Relaxed structures: PbTiO3

In PbTiO3, one Pb atom in 6 was replaced by Ga, In or Bi. All runs used one cell of 30 atoms, in which the atoms and the lattice relaxed.

PbTiO3 (Pm), relaxed in PBE (VASP):
{"group": "Pm", "cell": {"a": 3.842, "b": 3.842, "c": 4.761, "beta": 90.01}, "sites": [["O", "1a", 0.5, 0, 0.5131], ["O", "1b", 0, 0.5, 0.513], ["O", "1b", 0.4999, 0.5, 0.0357], ["Pb", "1a", 0.0001, 0, 0.8453], ["Ti", "1b", 0.5, 0.5, 0.4027]]}

Ga substituting for Pb in PbTiO3 (Pm), 1 in 6, spin-polarized, relaxed in PBE (VASP):
30
Lattice="-3.8207 3.823 4.8106 -3.8207 -3.823 4.8106 7.6569 3.823 4.8232" pbc="T T T"
Ga -0.002 0 1.384
Ti -1.93 -1.931 2.893
Ti -1.93 1.931 2.893
Ti 1.94 1.931 2.852
O -1.836 -1.817 4.622
O -1.836 1.817 4.622
O 1.929 1.88 4.598
Pb -3.833 0 5.493
Pb 0.028 0 5.53
Pb -0.024 3.823 5.513
Pb 3.891 3.823 5.542
O -3.817 -1.98 7.085
O -0.009 1.932 7.128
O -3.817 1.98 7.085
O -1.965 3.823 7.075
O 1.913 3.823 7.083
O 5.809 3.823 7.087
O -5.677 0 7.196
O -1.948 0 7.167
O 1.9 0 7.204
O 3.846 1.944 7.192
O 3.846 5.702 7.192
Ti -1.881 1.892 7.663
Ti 1.917 1.929 7.699
Ti 1.917 5.717 7.699
O -1.892 1.943 9.409
O 1.832 2.038 9.431
O 1.832 5.608 9.431
Pb 0.013 3.823 10.376
O -3.83 1.891 11.939

In substituting for Pb in PbTiO3 (Pm), 1 in 6, spin-polarized, relaxed in PBE (VASP):
30
Lattice="-3.8348 3.8341 4.7667 -3.8348 -3.8341 4.7667 7.6675 3.8341 4.7649" pbc="T T T"
In -0.016 0 0.985
Ti 1.926 1.926 2.834
Ti -1.934 -1.936 2.858
Ti -1.934 1.936 2.858
O -1.911 -1.917 4.602
O -1.911 1.917 4.602
O 1.918 1.896 4.58
Pb -3.843 0 5.473
Pb 0.01 0 5.489
Pb -0.017 3.834 5.488
Pb 3.864 3.834 5.49
O -1.936 3.834 7.045
O -3.839 -1.939 7.062
O -1.934 0 7.092
O 1.91 0 7.067
O -3.839 1.939 7.062
O -0.004 1.92 7.083
O 3.838 1.922 7.079
O 1.919 3.834 7.09
O 5.761 3.834 7.072
Ti -1.909 1.908 7.6
Ti 1.924 1.917 7.617
Ti 1.924 5.751 7.617
O -1.917 1.938 9.347
O 1.911 1.919 9.362
O 1.911 5.749 9.362
Pb -0.007 3.834 10.257
O -3.839 1.914 11.849
O 0.004 1.913 11.846
O 1.937 3.834 11.85

Bi substituting for Pb in PbTiO3 (Pm), 1 in 6, spin-polarized, relaxed in PBE (VASP):
30
Lattice="-3.8643 3.8609 4.6711 -3.8643 -3.8609 4.6711 7.7257 3.8609 4.6689" pbc="T T T"
Bi -0.024 0 0.91
Ti -1.971 -1.971 2.784
Ti -1.971 1.971 2.784
Ti 1.953 1.954 2.776
O -1.993 -1.983 4.541
O 1.924 1.899 4.534
O -1.993 1.983 4.541
Pb -3.872 0 5.33
Pb 0.029 0 5.381
Pb 0.014 3.861 5.388
Pb 3.867 3.861 5.361
O -3.872 -1.996 6.894
O 1.934 0 6.891
O 3.876 1.927 6.925
O -3.872 1.996 6.894
O -1.981 3.861 6.88
O 5.833 3.861 6.908
O -1.987 0 6.979
O -0.01 1.932 6.971
O 1.941 3.861 6.973
Ti -1.911 1.907 7.447
Ti 1.947 1.924 7.45
Ti 1.947 5.798 7.45
O 2.001 1.855 9.211
O -1.94 1.962 9.205
O 2.001 5.866 9.211
Pb -0.028 3.861 10.019
O -3.874 1.929 11.642
O 0.012 1.934 11.596
O 1.978 3.861 11.611
